Computed properties of La2Pd4As3Te (P-4m2)

The starting structure is a calculated one from the Alexandria database (agm004529675).

r2SCAN: meta-GGA DFT (our DFT code), gave the structure
PBEsol: plane-wave DFT (our DFT code), relaxed for itself
PET-OMAD-S: machine-learned potential, relaxed for itself
HSE06: hybrid DFT (our DFT code), relaxed for itself

Computing times, on virtual CPUs of a shared AMD EPYC server
Method | k-points | One run
r2SCAN (our DFT code) | 7×7×3 | 68 s on 1 CPU
r2SCAN (VASP) | 7×7×3 | not given
PBEsol (our DFT code) | 7×7×3 | 36 s on 1 CPU
r2SCAN+SOC (our DFT code) | 7×7×3 | 86 s on 2 CPUs
mBEEF (VASP) | 7×7×3 | not given
HSE06 (our DFT code) | 7×7×3 | 51 s on 6 CPUs
HSEsol (our DFT code) | 7×7×3 | 68 s on 6 CPUs
PET-OMAD-S | n/a | under 1 s on 1 CPU
One run is the wall time to compute the 10-atom cell from scratch, at fixed geometry with those k-points, plus any analysis of its bands, orbitals and charges, which differs between methods.

HSE06 tends to make a metal's bands too wide and its moments too large, so a GGA is often nearer to measurement. The density of states is a broadened average over interpolated bands, and can be 20% or more from the value at the Fermi level itself. The k-mesh alone can make changes of about 3% in the density of states, so its trend here is hardly resolved.

The crystal is tetragonal (P-4m2). Its primitive cell in JSON:
{"lattice_angstrom": [[4.485, 0.0, 0.0], [0.0, 4.485, 0.0], [0.0, 0.0, 10.3173]], "species": ["As", "As", "As", "Pd", "Pd", "Pd", "Pd", "Te", "La", "La"], "fractional": [[0.5, 0.5, 0.5], [0.0, 0.5, 0.8737], [0.5, 0.0, 0.1263], [0.0, 0.0, 0.0], [0.5, 0.5, 0.0], [0.0, 0.5, 0.6355], [0.5, 0.0, 0.3645], [0.0, 0.0, 0.5], [0.0, 0.5, 0.2322], [0.5, 0.0, 0.7678]]}

At 0 K, PBEsol finds no imaginary vibration at the zone centre.

Property | Method and value
Formation energy (eV/atom) | r2SCAN gives −0.947, PBEsol gives −0.904, PET-OMAD-S gives −0.902, HSE06 gives −1.066
Bulk modulus (GPa) | PBEsol gives 113, PET-OMAD-S gives 108, HSE06 gives 107
Density of states within 0.4 eV of E_F (states/eV per atom) | r2SCAN gives 0.45, PBEsol gives 0.46, HSE06 gives 0.37